Relaxed structures: Mo4SiC2P

In Mo4SiC2P, every Si atom was replaced by Ga or Ge. Each began in the structure of Mo4SiC2P, and the atoms and the lattice relaxed within its symmetry.

Mo4SiC2P (P-6m2), relaxed in rVV10 (Quantum ESPRESSO):
{"group": "P-6m2", "cell": {"a": 3.168, "c": 12.051}, "sites": [["C", "2i", "2/3", "1/3", 0.2534], ["Mo", "2g", 0, 0, 0.3501], ["Mo", "2h", "1/3", "2/3", 0.1606], ["P", "1d", "1/3", "2/3", 0.5], ["Si", "1a", 0, 0, 0]]}

Mo4SiC2P (P-6m2), relaxed in SCAN+rVV10 (VASP):
{"group": "P-6m2", "cell": {"a": 3.133, "c": 11.878}, "sites": [["C", "2i", "2/3", "1/3", 0.2538], ["Mo", "2g", 0, 0, 0.3509], ["Mo", "2h", "1/3", "2/3", 0.1613], ["P", "1d", "1/3", "2/3", 0.5], ["Si", "1a", 0, 0, 0]]}

Mo4GaC2P (P-6m2), relaxed in PBEsol (VASP):
{"group": "P-6m2", "cell": {"a": 3.098, "c": 12.288}, "sites": [["C", "2i", "2/3", "1/3", 0.2595], ["Ga", "1a", 0, 0, 0], ["Mo", "2g", 0, 0, 0.3566], ["Mo", "2h", "1/3", "2/3", 0.1727], ["P", "1d", "1/3", "2/3", 0.5]]}

Mo4GaC2P (P-6m2), relaxed in SCAN+rVV10 (VASP):
{"group": "P-6m2", "cell": {"a": 3.134, "c": 12.123}, "sites": [["C", "2i", "2/3", "1/3", 0.2587], ["Ga", "1a", 0, 0, 0], ["Mo", "2g", 0, 0, 0.3581], ["Mo", "2h", "1/3", "2/3", 0.1735], ["P", "1d", "1/3", "2/3", 0.5]]}

Mo4GeC2P (P-6m2), relaxed in PBEsol (VASP):
{"group": "P-6m2", "cell": {"a": 3.124, "c": 12.054}, "sites": [["C", "2i", "2/3", "1/3", 0.2564], ["Ge", "1a", 0, 0, 0], ["Mo", "2g", 0, 0, 0.3541], ["Mo", "2h", "1/3", "2/3", 0.1685], ["P", "1d", "1/3", "2/3", 0.5]]}

Mo4GeC2P (P-6m2), relaxed in rVV10 (Quantum ESPRESSO):
{"group": "P-6m2", "cell": {"a": 3.2, "c": 12.1}, "sites": [["C", "2i", "2/3", "1/3", 0.2563], ["Ge", "1a", 0, 0, 0], ["Mo", "2g", 0, 0, 0.3554], ["Mo", "2h", "1/3", "2/3", 0.1708], ["P", "1d", "1/3", "2/3", 0.5]]}

Mo4GeC2P (P-6m2), relaxed in SCAN+rVV10 (VASP):
{"group": "P-6m2", "cell": {"a": 3.16, "c": 11.878}, "sites": [["C", "2i", "2/3", "1/3", 0.2555], ["Ge", "1a", 0, 0, 0], ["Mo", "2g", 0, 0, 0.3545], ["Mo", "2h", "1/3", "2/3", 0.1682], ["P", "1d", "1/3", "2/3", 0.5]]}
